Crystal record: Mg3Cu3In (R-3m)

Mg3Cu3In was built from Mg3Rh3In (R-3m) by replacing Rh by Cu.

Method
Our DFT code relaxed the cell in r2SCAN, with our DFT code's soft PAW datasets, plane waves to 500 eV, Gaussian smearing of 0.1 eV. A copy was also relaxed with PBEsol (our DFT code) and the machine-learned potential PET-OMat-S.

Computing times, on virtual CPUs of a shared AMD EPYC server
Method | k-points | One run
r2SCAN (our DFT code) | 8×8×8 | 55 s on 1 CPU
PBEsol (our DFT code) | 8×8×8 | 39 s on 1 CPU
MS0 (VASP) | 8×8×8 | not given
r2SCAN+SOC (our DFT code) | 8×8×8 | 71 s on 2 CPUs
HSE06 (our DFT code) | 7×7×7 | 61 s on 6 CPUs
HISS (our DFT code) | 7×7×7 | 64 s on 6 CPUs
PET-OMat-S | n/a | under 1 s on 1 CPU
One run is the wall time to compute the 7-atom cell from scratch, at fixed geometry with those k-points, plus any analysis of its bands, orbitals and charges, which differs between methods.

The resistivity is only the part that phonons cause in a perfect, ordered crystal, by the Boltzmann equation with harmonic phonons and no thermal expansion. In tests, half of 74 compounds measured 1.1 to 2 times r2SCAN's value, or 1.2 to 2.1 times PBEsol's, in part from their defects. A quarter measured more, carbides often several times as much, and a few about a third less than was computed. The mean over directions is the inverse of the mean conductivity, and is near a polycrystal's value.

Properties
Formation energy (eV/atom): r2SCAN gives −0.014, PBEsol gives −0.007, PET-OMat-S gives −0.034
Volume per atom (Å³): r2SCAN gives 17.47, PBEsol gives 17.27, PET-OMat-S gives 17.90
Resistivity from phonons at 300 K (mean over directions), in μΩ cm: r2SCAN gives 8.33, PBEsol gives 7.95
Bulk modulus (GPa): PBEsol gives 70, PET-OMat-S gives 60

It has no band gap in r2SCAN. It has none in HSE06 or HISS either.

Stability
At 0 K, r2SCAN finds no imaginary vibration in a supercell of 56 atoms.

Structure
The crystal is trigonal (R-3m). Its primitive cell in POSCAR format:
Mg3Cu3In
1.0
4.4078 2.5449 1.8166
-4.4078 2.5449 1.8166
0 -5.0897 1.8166
Mg Cu In
3 3 1
Direct
0 0 0.5
0.5 0 0
0 0.5 0
0.5 0.5 0
0 0.5 0.5
0.5 0 0.5
0.5 0.5 0.5